Relaxed structures: RbKNaSb

In RbKNaSb, every Sb atom was replaced by P or As. Each began in the structure of RbKNaSb, and the atoms and the lattice relaxed within its symmetry.

RbKNaSb (P63mc), relaxed in PBEsol (VASP):
{"group": "P6_3mc", "cell": {"a": 5.631, "c": 11.239}, "sites": [["K", "2b", "1/3", "2/3", 0.3274], ["Na", "2a", 0, 0, 0.1698], ["Rb", "2b", "1/3", "2/3", 0.0002], ["Sb", "2b", "1/3", "2/3", 0.6663]]}

RbKNaSb (P63mc), relaxed in SOGGA (VASP):
{"group": "P6_3mc", "cell": {"a": 5.621, "c": 11.211}, "sites": [["K", "2b", "1/3", "2/3", 0.3277], ["Na", "2a", 0, 0, 0.1698], ["Rb", "2b", "1/3", "2/3", 0], ["Sb", "2b", "1/3", "2/3", 0.6662]]}

RbKNaSb (P63mc), relaxed in LC-ωPBE (VASP):
{"group": "P6_3mc", "cell": {"a": 5.62, "c": 11.313}, "sites": [["K", "2b", "1/3", "2/3", 0.3263], ["Na", "2a", 0, 0, 0.1698], ["Rb", "2b", "1/3", "2/3", 0.0005], ["Sb", "2b", "1/3", "2/3", 0.6671]]}

RbKNaP (P63mc), relaxed in PBEsol (VASP):
{"group": "P6_3mc", "cell": {"a": 5.223, "c": 10.646}, "sites": [["K", "2b", "1/3", "2/3", 0.326], ["Na", "2a", 0, 0, 0.1693], ["P", "2b", "1/3", "2/3", 0.6678], ["Rb", "2b", "1/3", "2/3", 0.0007]]}

RbKNaP (P63mc), relaxed in SOGGA (VASP):
{"group": "P6_3mc", "cell": {"a": 5.214, "c": 10.594}, "sites": [["K", "2b", "1/3", "2/3", 0.3267], ["Na", "2a", 0, 0, 0.1691], ["P", "2b", "1/3", "2/3", 0.6674], ["Rb", "2b", "1/3", "2/3", 0.0005]]}

RbKNaP (P63mc), relaxed in LC-ωPBE (VASP):
{"group": "P6_3mc", "cell": {"a": 5.202, "c": 10.698}, "sites": [["K", "2b", "1/3", "2/3", 0.3247], ["Na", "2a", 0, 0, 0.1691], ["P", "2b", "1/3", "2/3", 0.6686], ["Rb", "2b", "1/3", "2/3", 0.0014]]}

RbKNaAs (P63mc), relaxed in PBEsol (VASP):
{"group": "P6_3mc", "cell": {"a": 5.348, "c": 10.824}, "sites": [["As", "2b", "1/3", "2/3", 0.6672], ["K", "2b", "1/3", "2/3", 0.3267], ["Na", "2a", 0, 0, 0.1694], ["Rb", "2b", "1/3", "2/3", 0.0004]]}

RbKNaAs (P63mc), relaxed in SOGGA (VASP):
{"group": "P6_3mc", "cell": {"a": 5.341, "c": 10.782}, "sites": [["As", "2b", "1/3", "2/3", 0.6669], ["K", "2b", "1/3", "2/3", 0.3273], ["Na", "2a", 0, 0, 0.1693], ["Rb", "2b", "1/3", "2/3", 0.0002]]}

RbKNaAs (P63mc), relaxed in LC-ωPBE (VASP):
{"group": "P6_3mc", "cell": {"a": 5.327, "c": 10.887}, "sites": [["As", "2b", "1/3", "2/3", 0.6682], ["K", "2b", "1/3", "2/3", 0.3252], ["Na", "2a", 0, 0, 0.1693], ["Rb", "2b", "1/3", "2/3", 0.0011]]}

RbKNaAs (P63mc), held on the lattice of RbKNaSb, relaxed in PBEsol (VASP):
{"group": "P6_3mc", "cell": {"a": 5.631, "c": 11.24}, "sites": [["As", "2b", "1/3", "2/3", 0.668], ["K", "2b", "1/3", "2/3", 0.3243], ["Na", "2a", 0, 0, 0.17], ["Rb", "2b", "1/3", "2/3", 0.0014]]}

RbKNaAs (P63mc), held on the lattice of RbKNaSb, relaxed in SOGGA (VASP):
{"group": "P6_3mc", "cell": {"a": 5.621, "c": 11.21}, "sites": [["As", "2b", "1/3", "2/3", 0.6677], ["K", "2b", "1/3", "2/3", 0.325], ["Na", "2a", 0, 0, 0.1697], ["Rb", "2b", "1/3", "2/3", 0.0013]]}

RbKNaAs (P63mc), held on the lattice of RbKNaSb, relaxed in r2SCAN (GPAW):
{"group": "P6_3mc", "cell": {"a": 5.668, "c": 11.355}, "sites": [["As", "2b", "1/3", "2/3", 0.669], ["K", "2b", "1/3", "2/3", 0.3227], ["Na", "2a", 0, 0, 0.1699], ["Rb", "2b", "1/3", "2/3", 0.0022]]}

RbKNaAs (P63mc), held on the lattice of RbKNaSb, relaxed in LC-ωPBE (VASP):
{"group": "P6_3mc", "cell": {"a": 5.62, "c": 11.314}, "sites": [["As", "2b", "1/3", "2/3", 0.6696], ["K", "2b", "1/3", "2/3", 0.3208], ["Na", "2a", 0, 0, 0.1701], ["Rb", "2b", "1/3", "2/3", 0.0031]]}
